Computed properties of Hf5CrN6 (C2/m)

This crystal was modelled from Ti5CrN6 (C2/m) by replacing Ti by Hf.

How was it computed?
We optimised the atoms and lattice with plane-wave PBEsol in our DFT code, keeping the symmetry. For comparison we relaxed it with the hybrid HSE06 (our DFT code) and the machine-learned potential SevenNet-0.

Computing times, on virtual CPUs of a shared AMD EPYC server
Method | k-points | One run
PBEsol (our DFT code) | 8×8×7 | 3.1 min on 2 CPUs
r2SCAN (VASP) | 8×8×7 | not given
HSEsol (our DFT code) | 4×4×4 | 1.8 min on 4 CPUs
HSE06 (our DFT code) | 8×8×7 | 3.9 min on 16 CPUs
SevenNet-0 | n/a | under 1 s on 1 CPU
PBEsol+DMFT (w2dynamics) | 6×8×8 | not given
One run is the wall time to compute the 12-atom cell from scratch, at fixed geometry with those k-points, plus any analysis of its bands, orbitals and charges, which differs between methods. DMFT's k-points and times are for primitive cells, which can have fewer atoms, and one run covers its bands and all the iterations of its loop.

HSE06 tends to make a metal's bands too wide and its moments too large, so a GGA is often nearer to measurement. Bulk Hf5CrN6 was computed with parallel spins. At its relaxed geometry under PBEsol, the lower of two antiparallel starts ends about 40 meV per magnetic atom lower, so the moment, gap and stability given are not the ground state's. A review of the runs doubts the spin moment per atom and formation energy from r2SCAN (VASP), as the run may have ended in a false, metastable or unconverged electronic or spin state.

Where are the atoms?
data_Hf5CrN6
_symmetry_space_group_name_H-M 'C2/m'
_symmetry_Int_Tables_number 12
_cell_length_a 5.452
_cell_length_b 9.45
_cell_length_c 5.442
_cell_angle_alpha 90
_cell_angle_beta 109.67
_cell_angle_gamma 90
loop_
_atom_site_label
_atom_site_fract_x
_atom_site_fract_y
_atom_site_fract_z
N1 0.2424 0 0.7562
N2 0.2438 0.1626 0.2446
Hf1 0 0.5 0.5
Hf2 0 0.3334 0
Hf3 0 0.1636 0.5
Cr1 0 0 0

What does the calculation predict?
Property | Method and value
Formation energy (eV/atom) | PBEsol gives −1.608, HSE06 gives −1.545, SevenNet-0 gives −1.530
Spin moment per atom (μB) | PBEsol gives 0.20, HSE06 gives 0.23
Volume per atom (Å³) | PBEsol gives 11.00, HSE06 gives 11.17, SevenNet-0 gives 11.34
Bulk modulus (GPa) | SevenNet-0 gives 219

It has no band gap in PBEsol, and the states at the Fermi level are mainly Hf d and Cr d. It has none in HSE06 either. In VASP, PBEsol converged to another spin state. r2SCAN in the program VASP disagrees on the spin moment per atom, giving 0.00 μB. Dynamical mean-field theory (PBEsol+DMFT in w2dynamics; U = 5.7 eV and J = 0.7 eV on Cr d; a static U of 6 eV on N p) describes the paramagnet at 600 K. Such results depend on U and J, and some true Mott insulators stay metals. The paramagnet is a bad metal, in which d electrons of Cr scatter too strongly to form quasiparticles, so it has no mass enhancement. It has unscreened d moments of up to 2.3 μB.

What is known of its stability?
At 0 K, SevenNet-0 finds no imaginary vibration in a supercell of 24 atoms.